Relaxed structures: Ga6P4AsSb

One point defect at a time was put into Ga6P4AsSb: P vacancy (site 4 of 4); P-on-Ga antisite (site 1 of 6); Sb-on-Ga antisite (site 4 of 6). The perfect cell has 24 atoms. Its lattice was held, and the atoms relaxed.

Ga6P4AsSb (Pm), relaxed in r2SCAN+D4+SOC:
{"group": "Pm", "cell": {"a": 6.826, "b": 3.947, "c": 9.668, "beta": 90.01}, "sites": [["As", "1b", 0.333, 0.5, 0.5833], ["Ga", "1a", 0.1796, 0, 0.6768], ["Ga", "1a", 0.4977, 0, 0.0038], ["Ga", "1a", 0.8336, 0, 0.3132], ["Ga", "1b", 0.0026, 0.5, 0.9958], ["Ga", "1b", 0.3339, 0.5, 0.3277], ["Ga", "1b", 0.6527, 0.5, 0.6843], ["P", "1a", 0.1697, 0, 0.9193], ["P", "1a", 0.4973, 0, 0.2473], ["P", "1b", 0.0032, 0.5, 0.2403], ["P", "1b", 0.6639, 0.5, 0.9266], ["Sb", "1a", 0.8329, 0, 0.5815]]}

A neutral P vacancy (site 4 of 4) in Ga6P4AsSb (Pm), 24-atom cell, relaxed in r2SCAN:
23
Lattice="-6.8616 -3.9603 -0.0017 6.8616 -3.9603 0.0017 0.0024 -3.9603 9.7113" pbc="T T T"
Ga 3.362 -5.94 0.082
Ga -0.034 -3.879 0.122
Ga -0.034 -0.081 0.122
P -2.328 -3.963 0.78
P 4.533 -3.958 0.781
P 1.186 -1.98 0.858
Ga 1.271 -5.94 2.379
Ga -2.401 -4.019 3.144
Ga 4.461 -3.901 3.145
Ga -5.576 -5.94 3.217
As 2.219 -7.808 3.981
Sb -0.921 -5.94 3.983
As 2.219 -4.073 3.981
Sb 5.727 -5.94 4.09
Ga 2.286 -7.906 6.51
Ga 2.286 -3.975 6.51
Ga -1.14 -9.901 6.7
Ga -1.117 -5.94 6.698
P -3.464 -5.94 7.339
P 3.412 -5.94 7.33
P 0.037 -7.935 7.447
P 0.037 -3.945 7.447
Ga 3.422 -5.94 9.69

A neutral P vacancy (site 4 of 4) in Ga6P4AsSb (Pm), 24-atom cell, relaxed in PBEsol:
23
Lattice="-6.8385 -3.95 0.0022 6.8385 -3.95 -0.0022 -0.0031 -3.95 9.6902" pbc="T T T"
Ga 3.387 -5.925 0.064
Ga 0.034 -7.896 0.199
Ga 0.034 -3.954 0.199
P -2.304 -3.965 0.789
P 4.534 -3.935 0.786
P 1.18 -1.975 0.876
Ga 1.176 -5.925 2.002
Ga -2.462 -4.04 3.139
Ga 4.377 -3.86 3.137
Ga -5.532 -5.925 3.229
As 2.123 -7.711 3.957
Sb -0.829 -5.925 3.984
As 2.123 -4.139 3.957
Sb 5.703 -5.925 4.093
Ga 2.271 -7.883 6.496
Ga 2.271 -3.967 6.496
Ga -1.129 -9.875 6.717
Ga -1.084 -5.925 6.727
P -3.439 -5.925 7.311
P 3.398 -5.925 7.32
P 0.051 -7.924 7.478
P 0.051 -3.926 7.478
Ga 3.391 -5.925 9.681

A neutral P vacancy (site 4 of 4) in Ga6P4AsSb (Pm), 24-atom cell, relaxed in r2SCAN+D4+SOC:
23
Lattice="-6.8263 -3.9468 -0.0008 6.8263 -3.9468 0.0008 0.0011 -3.9468 9.6681" pbc="T T T"
Ga 3.337 -5.92 0.083
Ga -0.028 -3.877 0.13
Ga -0.028 -0.07 0.13
P -2.317 -3.95 0.776
P 4.509 -3.943 0.777
P 1.179 -1.973 0.855
Ga 1.261 -5.92 2.36
Ga -2.386 -4.004 3.133
Ga 4.44 -3.89 3.134
Ga -5.545 -5.92 3.205
As 2.206 -7.776 3.955
Sb -0.915 -5.92 3.968
As 2.206 -4.064 3.955
Sb 5.699 -5.92 4.071
Ga 2.271 -7.876 6.474
Ga 2.271 -3.965 6.474
Ga -1.135 -9.867 6.671
Ga -1.11 -5.92 6.674
P -3.452 -5.92 7.301
P 3.392 -5.92 7.295
P 0.037 -7.911 7.418
P 0.037 -3.929 7.418
Ga 3.402 -5.92 9.647

A neutral P-on-Ga antisite (site 1 of 6) in Ga6P4AsSb (Pm), 24-atom cell, relaxed in r2SCAN:
24
Lattice="-6.8616 -3.9603 -0.0017 6.8616 -3.9603 0.0017 0.0024 -3.9603 9.7113" pbc="T T T"
Ga 0.007 -3.96 0.03
P -6.744 -3.96 0.073
P 1.171 -5.958 0.708
P -2.315 -3.96 0.7
P 1.171 -1.963 0.708
P 4.39 -3.96 0.758
Ga 1.209 -5.97 3.093
Ga -5.653 -5.911 3.091
Ga -2.362 -3.96 3.054
Ga 4.421 -3.96 3.101
As 2.299 -7.921 4.019
As 2.215 -3.96 4.029
Sb -1.148 -5.944 4.082
Sb 5.713 -5.937 4.084
Ga -4.541 -7.921 6.532
Ga 2.313 -7.921 6.512
Ga -1.114 -9.903 6.716
Ga -1.114 -5.938 6.716
P -3.426 -5.935 7.302
P 3.436 -5.946 7.304
P 0.048 -7.921 7.373
P 0.087 -3.96 7.516
Ga -3.449 -5.942 9.662
Ga 3.412 -5.939 9.663

A neutral P-on-Ga antisite (site 1 of 6) in Ga6P4AsSb (Pm), 24-atom cell, relaxed in PBEsol:
24
Lattice="-6.8385 -3.95 0.0022 6.8385 -3.95 -0.0022 -0.0031 -3.95 9.6902" pbc="T T T"
Ga 0.005 -3.95 0.03
P -6.764 -3.95 0.094
P 1.161 -5.935 0.707
P -2.309 -3.95 0.697
P 4.436 -3.95 0.732
P 1.161 -1.965 0.707
Ga -2.358 -3.95 3.045
Ga 1.206 -5.951 3.08
Ga -5.632 -5.899 3.082
Ga 4.428 -3.95 3.086
As 2.286 -7.9 4.009
As 2.218 -3.95 4.011
Sb -1.14 -5.922 4.083
Sb 5.699 -5.929 4.081
Ga -4.538 -7.9 6.521
Ga 2.296 -7.9 6.494
Ga -1.119 -9.878 6.71
Ga -1.119 -5.922 6.71
P -3.426 -5.92 7.286
P 3.413 -5.93 7.284
P 0.041 -7.9 7.357
P 0.068 -3.95 7.507
Ga -3.443 -5.929 9.64
Ga 3.396 -5.921 9.638

A neutral P-on-Ga antisite (site 1 of 6) in Ga6P4AsSb (Pm), 24-atom cell, relaxed in r2SCAN+D4+SOC:
24
Lattice="-6.8263 -3.9468 -0.0008 6.8263 -3.9468 0.0008 0.0011 -3.9468 9.6681" pbc="T T T"
Ga 0.007 -3.947 0.032
P -6.709 -3.947 0.082
P 1.163 -5.935 0.704
P -2.305 -3.947 0.695
P 4.38 -3.947 0.746
P 1.163 -1.959 0.704
Ga -2.354 -3.947 3.038
Ga -5.624 -5.894 3.077
Ga 1.203 -5.947 3.078
Ga 4.404 -3.947 3.083
As 2.282 -7.894 4.001
As 2.206 -3.947 4.011
Sb -1.143 -5.921 4.067
Sb 5.684 -5.919 4.068
Ga -4.522 -7.894 6.504
Ga 2.299 -7.894 6.481
Ga -1.109 -9.871 6.689
Ga -1.109 -5.916 6.689
P 0.046 -7.894 7.341
P -3.412 -5.915 7.268
P 3.415 -5.925 7.268
P 0.082 -3.947 7.488
Ga -3.432 -5.921 9.617
Ga 3.394 -5.919 9.618

A neutral Sb-on-Ga antisite (site 4 of 6) in Ga6P4AsSb (Pm), 24-atom cell, relaxed in r2SCAN:
24
Lattice="-6.8616 -3.9603 -0.0017 6.8616 -3.9603 0.0017 0.0024 -3.9603 9.7113" pbc="T T T"
P 0.962 -5.94 0.427
P -2.429 -3.958 0.747
P 4.433 -3.962 0.748
P 1.05 -1.98 0.793
Sb 1.871 -5.94 2.965
Ga -2.31 -7.809 3.088
Ga -2.31 -4.072 3.088
Ga 1.094 -1.98 3.152
Sb -0.785 -5.94 3.934
Sb 5.59 -5.94 4.102
As 2.41 -8.209 4.242
As 2.41 -3.672 4.242
Ga -1.089 -5.94 6.538
Ga -1.182 -9.901 6.703
Ga 2.284 -7.979 6.667
Ga -4.577 -7.862 6.666
P -0.024 -7.902 7.343
P -3.352 -5.94 7.348
P -0.024 -3.979 7.343
P 3.37 -5.94 7.351
Ga 3.32 -9.901 9.673
Ga 6.724 -7.959 9.694
Ga -0.138 -7.882 9.692
Ga 3.318 -5.94 9.707

A neutral Sb-on-Ga antisite (site 4 of 6) in Ga6P4AsSb (Pm), 24-atom cell, relaxed in PBEsol:
24
Lattice="-6.8385 -3.95 0.0022 6.8385 -3.95 -0.0022 -0.0031 -3.95 9.6902" pbc="T T T"
P 0.977 -5.925 0.498
P 4.414 -3.941 0.748
P -2.424 -3.959 0.75
P 1.027 -1.975 0.771
Sb 2.033 -5.925 2.941
Ga -2.293 -7.716 3.091
Ga -2.293 -4.134 3.091
Ga 0.995 -1.975 3.117
Sb -0.666 -5.925 3.926
Sb 5.477 -5.925 4.089
As 2.382 -8.239 4.216
As 2.382 -3.611 4.216
Ga -1.091 -5.925 6.516
Ga 2.26 -7.96 6.645
Ga -4.578 -7.84 6.647
Ga -1.192 -9.875 6.686
P -0.035 -7.891 7.335
P -3.348 -5.925 7.329
P 3.341 -5.925 7.323
P -0.035 -3.959 7.335
Ga 3.314 -9.875 9.658
Ga -0.149 -7.872 9.681
Ga 6.689 -7.928 9.679
Ga 3.291 -5.925 9.676

A neutral Sb-on-Ga antisite (site 4 of 6) in Ga6P4AsSb (Pm), 24-atom cell, relaxed in r2SCAN+D4+SOC:
24
Lattice="-6.8263 -3.9468 -0.0008 6.8263 -3.9468 0.0008 0.0011 -3.9468 9.6681" pbc="T T T"
P 0.954 -5.92 0.436
P -2.42 -3.946 0.743
P 4.406 -3.947 0.744
P 1.039 -1.973 0.787
Sb 1.898 -5.92 2.946
Ga -2.295 -7.77 3.076
Ga -2.295 -4.071 3.076
Ga 1.074 -1.973 3.134
Sb -0.756 -5.92 3.913
Sb 5.546 -5.92 4.085
As 2.395 -8.19 4.222
As 2.395 -3.651 4.222
Ga -1.083 -5.92 6.505
Ga 2.27 -7.952 6.638
Ga -4.556 -7.835 6.637
Ga -1.177 -9.867 6.675
P -0.026 -7.876 7.312
P -3.335 -5.92 7.314
P 3.349 -5.92 7.315
P -0.026 -3.965 7.312
Ga 3.3 -9.867 9.632
Ga -0.143 -7.855 9.652
Ga 6.683 -7.932 9.653
Ga 3.297 -5.92 9.661
